CoPdFe6Pt2Ni6 (Cm)

CoPdFe6Pt2Ni6 was modelled from MnFe3PtNi3 (Cm; itself made from NiFe by substitution) by replacing 50% of the Mn by Co in an ordered pattern, then replacing Mn by Pd.

The geometry is from PBEsol (420 eV cutoff) under symmetry constraints. Single-point runs followed with the hybrid HSE06. Values from the machine-learned potential PET-OMat-S follow a separate relaxation.

Computing times, on virtual CPUs of a shared AMD EPYC server
Method | k-points | One run
PBEsol | 7×7×7 | 5 min on 6 CPUs
r2SCAN | 7×7×7 | 1.9 min on 12 CPUs
HSE06 | 7×7×7 | 8.7 min on 16 CPUs
HISS | 7×7×7 | 9.8 min on 16 CPUs
PET-OMat-S | n/a | under 1 s on 1 CPU
One run is the wall time to compute the 16-atom cell from scratch, at fixed geometry with those k-points, plus any analysis of its bands, orbitals and charges, which differs between methods.

HSE06 tends to make a metal's bands too wide and its moments too large, so a GGA is often nearer to measurement. The density of states is a broadened average over interpolated bands, and can be 20% or more from the value at the Fermi level itself. The spins were started parallel, and another order may lie lower.

The crystal is monoclinic, Cm (No. 8), with a = 10.220 Å, b = 5.096 Å, c = 8.800 Å, β = 125.2°. Its sites are Co 2a (0.9972, 0, 0.000); Pd 2a (0.4946, 0, 0.499); Fe 4b (0.0003, 0.254, 0.758), 4b (0.0007, 0.239, 0.246), 2a (0.0049, 0, 0.501), 2a (0.5029, 0, 0.000); Ni 4b (0.2539, 0.251, 0.753), 4b (0.2443, 0.252, 0.244), 2a (0.2458, 0, 0.500), 2a (0.7510, 0, 0.998); Pt 2a (0.2507, 0, 0.002), 2a (0.7546, 0, 0.500).

At 0 K, PET-OMat-S finds no imaginary vibration in a supercell of 64 atoms.

Property | PBEsol | HSE06 | PET-OMat-S
Formation energy (eV/atom) | −0.031 | n/a | −0.068
Spin moment per atom (μB) | 1.41 | 1.69 | n/a
Volume per atom (Å³) | 11.70 | n/a | 11.47
Bulk modulus (GPa) | n/a | n/a | 243
Density of states within 0.4 eV of E_F (states/eV per atom) | 1.04 | 0.33 | n/a

It has no band gap in PBEsol, and the states at the Fermi level are mainly Fe d and Ni d. It has none in HSE06 or HISS either.